Crystal record: Er2TcCo3 (P63/mmc)

The starting structure is that of LuTc2 (P63/mmc), with Lu replaced by Er, and the Tc on one of its sites replaced by Co.

Method
VASP relaxed the atoms and the lattice in PBE, with PBE PAW potentials (Co, Tc_pv, Er_3), a 520 eV cutoff, Gaussian smearing of 0.1 eV and 6×6×3 k-points along the computed cell's own vectors. The spins are collinear and spin–orbit coupling is left out, so no moment has an orbital part. An atom's moment is the part within a sphere round it, so the atoms' moments needn't add up to the cell's. In a test, a search of spin orders like the one below ended with antiparallel spins for three in four known antiferromagnets, and with parallel ones for seven in eight ferromagnets.

Computing times, on virtual CPUs of a shared server
Method | k-points | Work | Runs | Total CPU time
PBE (VASP) | 6×6×3 | 1 cell of 12 atoms, relaxed | 5 | 9.8 h
A total includes any relaxation, mostly from another method's geometry, and further runs for band edges, spin states, other properties or references, whose cells and meshes can differ.

The 4f electrons of Er are frozen in the core, as in Er³⁺, so no computed moment includes theirs. By Hund's rules the free ion has 9 μB, from spin and orbit together, and a crystal's field can lower that. The PBE formation energy is against the pure elements, each relaxed by the same method, and has no fitted corrections. In a test on known compounds, such values lay typically 0.05 eV per atom from measured enthalpies, and over 0.18 in one case of ten. It doesn't show whether the crystal is stable against other compounds.

Structure
The crystal is hexagonal (P63/mmc). Its 12-atom cell in extended XYZ format, in Å:
12
Lattice="5.1599 0 0 -2.58 4.4686 0 0 0 8.1" pbc="T T T"
Co 3.863 0.749 2.025
Co 2.58 2.971 2.025
Co 1.297 0.749 2.025
Co -1.283 3.72 6.075
Co 0 1.498 6.075
Co 1.283 3.72 6.075
Tc 0 0 4.05
Tc 0 0 0
Er 0 2.979 3.541
Er 2.58 1.49 4.559
Er 2.58 1.49 7.591
Er 0 2.979 0.509

Spin moments in μB, without the 4f electrons of Er, in the same order of atoms:
PBE: 0.13 0.13 0.13 0.13 0.13 0.13 0.11 0.11 −0.02 −0.02 −0.02 −0.02

Results
Property | Method and value
Net spin moment of the 12-atom cell, without the 4f electrons of Er | PBE gives 0.95 μB
Formation energy | PBE gives −0.204 eV/atom
Volume | PBE gives 15.56 Å³ per atom

In PBE the state given has parallel spins, and no gap or one of under 0.1 eV. Its spins started with sizes of 2.5 μB on Co. The crystal was first relaxed from a start with parallel spins, and two other patterns of signs were then tried at that geometry. The first state is the one given. The nearest other had no atom with a moment of 0.1 μB or more, with a net moment of 0.00 μB for this cell, and lay within 1 meV per atom of Co of it, above or below. So small a difference leaves the true order open. The relaxation kept the symmetry of the atoms and their starting spins. Any distortions of under 0.02 Å were then averaged out.